Crystal record: Ba6SbP5 (P31m)

This crystal was built from CaP (P-62m) by replacing 16.7% of the P by Sb in an ordered pattern, then replacing Ca by Ba.

How was it computed?
HSE06: hybrid DFT (VASP), gave the structure
r2SCAN: meta-GGA DFT (VASP), relaxed for itself
PET-OMat-S: machine-learned potential, relaxed for itself

Computing times, on virtual CPUs of a shared AMD EPYC server
Method | k-points | One run
HSE06 (VASP) | 3×3×3 | not given
r2SCAN (VASP) | 4×4×4 | not given
r2SCAN+D3(BJ) (GPAW) | 4×4×4 | 21 min on 6 CPUs
B3PW91 (VASP) | 2×2×2 | not given
PET-OMat-S | n/a | under 1 s on 1 CPU
One run is the wall time to compute the 12-atom cell from scratch, at fixed geometry with those k-points, plus any analysis of its bands, orbitals and charges, which differs between methods. Semilocal runs correct the energies, forces and stresses of HSE06 (VASP) for a coarse k-mesh, and a single run's time leaves them out.

Spin-orbit coupling is left out of the properties listed below, though the crystal holds Sb. The formation energy's elemental references include orthorhombic P. The HSE06 k-mesh is coarse, which can put its gap about 0.05 eV off.

Where are the atoms?
data_Ba6SbP5
_symmetry_space_group_name_H-M 'P31m'
_symmetry_Int_Tables_number 157
_cell_length_a 8.665
_cell_length_b 8.665
_cell_length_c 6.447
_cell_angle_alpha 90
_cell_angle_beta 90
_cell_angle_gamma 120
loop_
_atom_site_label
_atom_site_fract_x
_atom_site_fract_y
_atom_site_fract_z
Sb1 0 0 0.3191
P1 0 0 0.7115
P2 0.3333 0.6667 0.1758
P3 0.3333 0.6667 0.8191
Ba1 0 0.3148 0.9902
Ba2 0 0.6295 0.5029

Ba has 5 P at 3.17 to 3.48 and 1 Sb at 3.42 to 3.45 Å.

What does the calculation predict?
Property | HSE06 | r2SCAN | PET-OMat-S
Band gap (eV) | 1.20 | 0.78 | n/a
Formation energy (eV/atom) | −1.127 | −1.195 | −0.987
Volume per atom (Å³) | 34.93 | 35.28 | 35.67
Bulk modulus (GPa) | n/a | n/a | 32
Harmonic-mean electron mass (m_e) | n/a | 0.373 | n/a

The hybrid B3PW91 in the program VASP disagrees on the band gap, giving 1.64 eV. PBEsol in the program GPAW disagrees on the band gap, giving 0.42 eV.

What is known of its stability?
At 0 K, PET-OMat-S finds no imaginary vibration in a supercell of 24 atoms.